Relaxed structures: WTeSe

Superlattices of WTeSe and MoTeSe were built with (0001) interfaces. Each has n planes of W and then n of Mo, and n was varied. Each stands free: its atoms and lattice relaxed, so the two kinds of layer share one in-plane lattice. The two pure crystals are given unstrained, in the same structure.

MoWTe2Se2 (P3m1), 1 + 1 superlattice, relaxed in rev-vdW-DF2 (Quantum ESPRESSO):
{"group": "P3m1", "cell": {"a": 3.424, "c": 13.559}, "sites": [["Mo", "1a", 0, 0, 0.257], ["Se", "1a", 0, 0, 0.876], ["Se", "1c", "2/3", "1/3", 0.376], ["Te", "1a", 0, 0, 0.6168], ["Te", "1c", "2/3", "1/3", 0.1181], ["W", "1c", "2/3", "1/3", 0.7562]]}

MoWTe2Se2 (P3m1), 2 + 2 superlattice, relaxed in rev-vdW-DF2 (Quantum ESPRESSO):
{"group": "P3m1", "cell": {"a": 3.424, "c": 27.121}, "sites": [["Mo", "1a", 0, 0, 0.1287], ["Mo", "1c", "2/3", "1/3", 0.3782], ["Se", "1a", 0, 0, 0.4377], ["Se", "1a", 0, 0, 0.9383], ["Se", "1c", "2/3", "1/3", 0.1883], ["Se", "1c", "2/3", "1/3", 0.6878], ["Te", "1a", 0, 0, 0.3088], ["Te", "1a", 0, 0, 0.8087], ["Te", "1c", "2/3", "1/3", 0.0593], ["Te", "1c", "2/3", "1/3", 0.5582], ["W", "1a", 0, 0, 0.6279], ["W", "1c", "2/3", "1/3", 0.8783]]}
